Relaxed structures: La6Ir2PtNi

In La6Ir2PtNi, one Pt atom in 4 was replaced by Cu, Pd or Au. All runs used one cell of 40 atoms, in which the atoms and the lattice relaxed.

La6Ir2PtNi (R3), relaxed in r2SCAN:
{"group": "R3", "cell": {"a": 7.208, "c": 19.887}, "sites": [["Ir", "3a", 0, 0, 0.0766], ["Ir", "3a", 0, 0, 0.5784], ["La", "9b", 0.0002, 0.3443, 0.9997], ["La", "9b", 0.0011, 0.6757, 0.1654], ["Ni", "3a", 0, 0, 0.4255], ["Pt", "3a", 0, 0, 0.9193]]}

La6Ir2PtNi (R3), relaxed in PBEsol:
{"group": "R3", "cell": {"a": 7.108, "c": 19.501}, "sites": [["Ir", "3a", 0, 0, 0.075], ["Ir", "3a", 0, 0, 0.5766], ["La", "9b", 0.0012, 0.351, 0.9997], ["La", "9b", 0.0124, 0.6717, 0.8318], ["Ni", "3a", 0, 0, 0.4271], ["Pt", "3a", 0, 0, 0.9216]]}

Cu substituting for Pt in La6Ir2PtNi (R3), 1 in 4, relaxed in r2SCAN:
{"group": "R3", "cell": {"a": 14.394, "c": 19.813}, "sites": [["Cu", "3a", 0, 0, 0.068], ["Ir", "3a", 0, 0, 0.4241], ["Ir", "3a", 0, 0, 0.9299], ["Ir", "9b", 0.0002, 0.4995, 0.9247], ["Ir", "9b", 0.1672, 0.8313, 0.757], ["La", "9b", 0.0002, 0.3258, 0.001], ["La", "9b", 0.0009, 0.8214, 0.9977], ["La", "9b", 0.0067, 0.1712, 0.1682], ["La", "9b", 0.0067, 0.8404, 0.6684], ["La", "9b", 0.0081, 0.6721, 0.1674], ["La", "9b", 0.1628, 0, 0.8361], ["La", "9b", 0.1647, 0.1581, 0.3334], ["La", "9b", 0.1652, 0.495, 0.1691], ["Ni", "3a", 0, 0, 0.5748], ["Ni", "9b", 0.1676, 0.8318, 0.9052], ["Pt", "9b", 0.1659, 0.3335, 0.413]]}

Cu substituting for Pt in La6Ir2PtNi (R3), 1 in 4, relaxed in PBEsol:
{"group": "R3", "cell": {"a": 14.184, "c": 19.467}, "sites": [["Cu", "3a", 0, 0, 0.068], ["Ir", "3a", 0, 0, 0.4254], ["Ir", "3a", 0, 0, 0.9299], ["Ir", "9b", 0.0003, 0.4996, 0.9257], ["Ir", "9b", 0.1677, 0.8314, 0.7582], ["La", "9b", 0.0008, 0.3233, 0.0007], ["La", "9b", 0.0013, 0.8198, 0.9981], ["La", "9b", 0.009, 0.1704, 0.1683], ["La", "9b", 0.0091, 0.6708, 0.1678], ["La", "9b", 0.0098, 0.8434, 0.668], ["La", "9b", 0.1624, 0.493, 0.1691], ["La", "9b", 0.1634, 0.0027, 0.8361], ["La", "9b", 0.1655, 0.156, 0.3335], ["Ni", "3a", 0, 0, 0.5734], ["Ni", "9b", 0.1679, 0.832, 0.9046], ["Pt", "9b", 0.1662, 0.3339, 0.4112]]}

Pd substituting for Pt in La6Ir2PtNi (R3), 1 in 4, relaxed in r2SCAN:
{"group": "R3", "cell": {"a": 14.412, "c": 19.884}, "sites": [["Ir", "3a", 0, 0, 0.4219], ["Ir", "3a", 0, 0, 0.9244], ["Ir", "9b", 0.1664, 0.3336, 0.2571], ["Ir", "9b", 0.1672, 0.8325, 0.7549], ["La", "9b", 0.0002, 0.3273, 0.0006], ["La", "9b", 0.0004, 0.1626, 0.8347], ["La", "9b", 0.0007, 0.6618, 0.8342], ["La", "9b", 0.001, 0.8269, 0.9993], ["La", "9b", 0.0043, 0.1724, 0.1688], ["La", "9b", 0.0058, 0.839, 0.6673], ["La", "9b", 0.166, 0.1608, 0.3337], ["La", "9b", 0.1671, 0.4963, 0.1683], ["Ni", "3a", 0, 0, 0.575], ["Ni", "9b", 0.1668, 0.833, 0.9074], ["Pd", "3a", 0, 0, 0.0786], ["Pt", "9b", 0.1666, 0.3335, 0.414]]}

Pd substituting for Pt in La6Ir2PtNi (R3), 1 in 4, relaxed in PBEsol:
{"group": "R3", "cell": {"a": 14.209, "c": 19.502}, "sites": [["Ir", "3a", 0, 0, 0.4238], ["Ir", "3a", 0, 0, 0.9255], ["Ir", "9b", 0.1665, 0.3335, 0.2586], ["Ir", "9b", 0.1673, 0.8324, 0.7566], ["La", "9b", 0.0009, 0.3246, 0.0004], ["La", "9b", 0.0013, 0.8244, 0.9994], ["La", "9b", 0.0068, 0.1714, 0.1689], ["La", "9b", 0.0068, 0.6711, 0.1678], ["La", "9b", 0.0087, 0.8423, 0.6672], ["La", "9b", 0.163, 0.0024, 0.8349], ["La", "9b", 0.164, 0.494, 0.1685], ["La", "9b", 0.1667, 0.1581, 0.3337], ["Ni", "3a", 0, 0, 0.5734], ["Ni", "9b", 0.167, 0.8329, 0.9059], ["Pd", "3a", 0, 0, 0.0767], ["Pt", "9b", 0.1667, 0.3336, 0.4117]]}

Au substituting for Pt in La6Ir2PtNi (R3), 1 in 4, relaxed in r2SCAN:
{"group": "R3", "cell": {"a": 14.426, "c": 19.911}, "sites": [["Au", "3a", 0, 0, 0.079], ["Ir", "3a", 0, 0, 0.4223], ["Ir", "3a", 0, 0, 0.9253], ["Ir", "9b", 0.1659, 0.8322, 0.7554], ["Ir", "9b", 0.1662, 0.3344, 0.2577], ["La", "9b", 0.0034, 0.1754, 0.1704], ["La", "9b", 0.0059, 0.8401, 0.6676], ["La", "9b", 0.007, 0.34, 0.6678], ["La", "9b", 0.0075, 0.6735, 0.1666], ["La", "9b", 0.1555, 0.6667, 0.6635], ["La", "9b", 0.1619, 0.0002, 0.8348], ["La", "9b", 0.1654, 0.1602, 0.3337], ["La", "9b", 0.1663, 0.4967, 0.1685], ["Ni", "3a", 0, 0, 0.5745], ["Ni", "9b", 0.0007, 0.5016, 0.5737], ["Pt", "9b", 0.1665, 0.3335, 0.4134]]}

Au substituting for Pt in La6Ir2PtNi (R3), 1 in 4, relaxed in PBEsol:
{"group": "R3", "cell": {"a": 14.218, "c": 19.535}, "sites": [["Au", "3a", 0, 0, 0.0764], ["Ir", "3a", 0, 0, 0.4243], ["Ir", "3a", 0, 0, 0.9262], ["Ir", "9b", 0.1663, 0.8321, 0.7573], ["Ir", "9b", 0.1665, 0.3346, 0.2592], ["La", "9b", 0.0004, 0.3236, 0.001], ["La", "9b", 0.0064, 0.1742, 0.1705], ["La", "9b", 0.0092, 0.8436, 0.6675], ["La", "9b", 0.0094, 0.6722, 0.167], ["La", "9b", 0.1525, 0.6667, 0.6635], ["La", "9b", 0.163, 0.0031, 0.835], ["La", "9b", 0.1631, 0.4944, 0.1687], ["La", "9b", 0.166, 0.1575, 0.3337], ["Ni", "3a", 0, 0, 0.5728], ["Ni", "9b", 0.0001, 0.5013, 0.5721], ["Pt", "9b", 0.1667, 0.3338, 0.4112]]}
